Relaxed structures: PdMnSbBi

Biaxial strain was applied to PdMnSbBi in the (0001) plane. Positive strain is tensile. The atoms and the rest of the lattice relaxed, so that the only stress is the imposed one.

PdMnSbBi (P3m1), -1.5% biaxial strain in the (0001) plane, spin-polarized, relaxed in PBEsol (VASP):
{"group": "P3m1", "cell": {"a": 4.117, "c": 5.638}, "sites": [["Bi", "1c", "2/3", "1/3", 0.2471], ["Mn", "1a", 0, 0, 0.9907], ["Pd", "1a", 0, 0, 0.5085], ["Sb", "1b", "1/3", "2/3", 0.7536]]}

PdMnSbBi (P3m1), -0.75% biaxial strain in the (0001) plane, spin-polarized, relaxed in PBEsol (VASP):
{"group": "P3m1", "cell": {"a": 4.148, "c": 5.588}, "sites": [["Bi", "1b", "1/3", "2/3", 0.7522], ["Mn", "1a", 0, 0, 0.0089], ["Pd", "1a", 0, 0, 0.4921], ["Sb", "1c", "2/3", "1/3", 0.2468]]}

PdMnSbBi (P3m1), +0.75% biaxial strain in the (0001) plane, spin-polarized, relaxed in PBEsol (VASP):
{"group": "P3m1", "cell": {"a": 4.211, "c": 5.495}, "sites": [["Bi", "1c", "2/3", "1/3", 0.2493], ["Mn", "1a", 0, 0, 0.9916], ["Pd", "1a", 0, 0, 0.5065], ["Sb", "1b", "1/3", "2/3", 0.7526]]}

PdMnSbBi (P3m1), +1.5% biaxial strain in the (0001) plane, spin-polarized, relaxed in PBEsol (VASP):
{"group": "P3m1", "cell": {"a": 4.242, "c": 5.452}, "sites": [["Bi", "1c", "2/3", "1/3", 0.2501], ["Mn", "1a", 0, 0, 0.9919], ["Pd", "1a", 0, 0, 0.5058], ["Sb", "1b", "1/3", "2/3", 0.7522]]}

PdMnSbBi (P3m1), +1.5% biaxial strain in the (0001) plane, other dimensions held, spin-polarized, relaxed in PBEsol (VASP):
{"group": "P3m1", "cell": {"a": 4.242, "c": 5.541}, "sites": [["Bi", "1c", "2/3", "1/3", 0.2515], ["Mn", "1a", 0, 0, 0.9911], ["Pd", "1a", 0, 0, 0.5068], ["Sb", "1b", "1/3", "2/3", 0.7506]]}
